Relaxed structures: CoNiSi2

The amount of Zn in CoNiSi2 was varied, by putting it in place of one Ni atom in cells of 32 and 16 atoms. In each cell the atoms and the lattice relaxed.

Zn substituting for Ni in CoNiSi2 (Pmm2), 12.5% Zn, spin-polarized, relaxed in PBE (VASP):
{"group": "Fmm2", "cell": {"a": 11.857, "b": 13.218, "c": 9.484}, "sites": [["Co", "16e", 0.1235, 0.1218, 0.5803], ["Co", "16e", 0.1245, 0.1255, 0.082], ["Ni", "4a", 0, 0, 0.9226], ["Ni", "8b", 0.25, 0.25, 0.421], ["Ni", "8c", 0, 0.2483, 0.4178], ["Ni", "8d", 0.25, 0, 0.9181], ["Si", "4a", 0, 0, 0.1669], ["Si", "4a", 0, 0, 0.6831], ["Si", "8b", 0.25, 0.25, 0.1672], ["Si", "8c", 0, 0.2486, 0.6683], ["Si", "8d", 0.2485, 0, 0.1698], ["Si", "16e", 0.1242, 0.1253, 0.8303], ["Si", "16e", 0.1319, 0.1306, 0.3255], ["Zn", "4a", 0, 0, 0.4311]]}

Zn substituting for Ni in CoNiSi2 (Pmm2), 25% Zn, spin-polarized, relaxed in PBE (VASP):
16
Lattice="0 0 6.2493 4.7395 3.1865 -3.1247 -4.7395 3.1865 3.1247" pbc="T T T"
Co 3.133 3.144 -0.057
Si 0.725 3.249 0.059
Si -0.772 1.593 1.562
Ni 1.585 1.593 1.562
Si -0.662 4.78 1.562
Ni 1.668 4.78 1.562
Co -1.606 3.229 3.068
Si 0.725 3.249 3.066
Si -4.015 3.124 3.183
Co 3.133 3.144 3.182
Si -0.799 1.593 4.687
Zn 1.704 1.593 4.687
Si -0.779 4.78 4.687
Ni 1.58 4.78 4.687
Si -4.015 3.124 6.19
Co -1.606 3.229 6.306
